Computed properties of Rb2LiCdF6 (Fm-3m)

The starting structure is a calculated one from the Alexandria database (agm004927199).

VASP relaxed the cell in r2SCAN, with PBE PAW potentials (Li_sv, F, Rb_sv, Cd), a 520 eV cutoff, Gaussian smearing of 0.1 eV. A copy was also relaxed with PBEsol (VASP), the machine-learned potential PET-MAD-S 1.6 and LDA (Quantum ESPRESSO).

Computing times, on virtual CPUs of a shared Intel Xeon server
Method | k-points | One run
r2SCAN (VASP) | 6×6×6 | not given
PBEsol (VASP) | 6×6×6 | not given
LDA (Quantum ESPRESSO) | 6×6×6 | 2.6 min on 1 CPU
OFR2 (VASP) | 6×6×6 | not given
PET-MAD-S 1.6 | n/a | under 1 s on 1 CPU
One run is the wall time to compute the 10-atom cell from scratch, at fixed geometry with those k-points, plus any analysis of its bands, orbitals and charges, which differs between methods.

The density of states is a broadened average over interpolated bands, and can be 20% or more from the value at the Fermi level itself. The k-mesh alone can make changes of about 3% in the density of states, so its trend here is hardly resolved.

Method | Formation energy (eV/atom) | Volume per atom (Å³) | Bulk modulus (GPa) | Density of states at E_F (states/eV per atom)
r2SCAN | −2.589 | 14.79 | n/a | 0.73
PBEsol | −2.362 | 14.82 | n/a | 0.74
PET-MAD-S 1.6 | −2.613 | 14.80 | 44 | n/a
LDA | −2.545 | 13.70 | n/a | 0.68

It has no band gap in r2SCAN, and the states at the Fermi level are mainly F p. The hybrid HSE06 in the program VASP has no result, as it failed a test of convergence. The hybrid N12-SX in the program VASP has no result, as it failed a test of convergence.

At 0 K, PET-MAD-S 1.6 finds no imaginary vibration in a supercell of 80 atoms.

{"space_group": "Fm-3m (No. 225)", "abc_angstrom": [8.395, 8.395, 8.395], "angles": [90, 90, 90], "sites": [["Li", "4a", 0, 0, 0], ["F", "24e", 0, 0, 0.2437], ["Rb", "8c", 0.25, 0.25, 0.25], ["Cd", "4b", 0, 0, 0.5]]}